Crystal record: Sc8P4Se3S (Fmm2)

Sc8P4Se3S was derived from Sc2AsSe (Pmmn) by replacing As by P, then replacing 25% of the Se by S in an ordered pattern.

r2SCAN: meta-GGA DFT (our DFT code), gave the structure
HSE06: hybrid DFT (our DFT code), relaxed for itself
PBEsol: plane-wave DFT (our DFT code), relaxed for itself
PET-OMAD-S: machine-learned potential, relaxed for itself

Computing times, on virtual CPUs of a shared AMD EPYC server
Method | k-points | One run
r2SCAN (our DFT code) | 6×6×6 | 3.2 min on 1 CPU
r2SCAN (GPAW) | 6×6×6 | not given
PBEsol (our DFT code) | 6×6×6 | 1.9 min on 1 CPU
r2SCAN+rVV10 (our DFT code) | 6×6×6 | 1.9 min on 2 CPUs
HSEsol (our DFT code) | 6×6×6 | 1.8 min on 16 CPUs
HSE06 (our DFT code) | 6×6×6 | 3.9 min on 16 CPUs
PET-OMAD-S | n/a | under 1 s on 1 CPU
One run is the wall time to compute the 16-atom cell from scratch, at fixed geometry with those k-points, plus any analysis of its bands, orbitals and charges, which differs between methods.

The formation energy's elemental references include orthorhombic P and the S8 molecule. HSE06 tends to make a metal's bands too wide and its moments too large, so a GGA is often nearer to measurement. The density of states is a broadened average over interpolated bands, and can be 20% or more from the value at the Fermi level itself.

data_Sc8P4Se3S
_symmetry_space_group_name_H-M 'Fmm2'
_symmetry_Int_Tables_number 42
_cell_length_a 7.555
_cell_length_b 10.68
_cell_length_c 15.295
_cell_angle_alpha 90
_cell_angle_beta 90
_cell_angle_gamma 90
loop_
_atom_site_label
_atom_site_fract_x
_atom_site_fract_y
_atom_site_fract_z
Sc1 0 0.2497 0.1952
Sc2 0.2458 0 0.3069
Sc3 0 0.2438 0.4254
Sc4 0.2546 0 0.073
P1 0 0 0.6893
P2 0 0 0.1867
P3 0.25 0.25 0.3121
S1 0 0 0.4395
Se1 0 0 0.94
Se2 0.25 0.25 0.0597

At 0 K, PET-OMAD-S finds no imaginary vibration at the zone centre. Its r2SCAN energy of mixing from Sc2PSe and Sc2PS in the Pmmn structure is +3 meV/atom.

Property | r2SCAN | HSE06 | PBEsol | PET-OMAD-S
Formation energy (eV/atom) | −1.890 | −1.850 | −1.734 | −1.743
Volume per atom (Å³) | 19.28 | 19.09 | 18.59 | 18.55
Bulk modulus (GPa) | n/a | n/a | n/a | 87
Density of states within 0.4 eV of E_F (states/eV per atom) | 0.37 | 0.29 | 0.36 | n/a

It has no band gap in r2SCAN, and the states at the Fermi level are mainly Sc d. It has none in HSEsol or HSE06 either.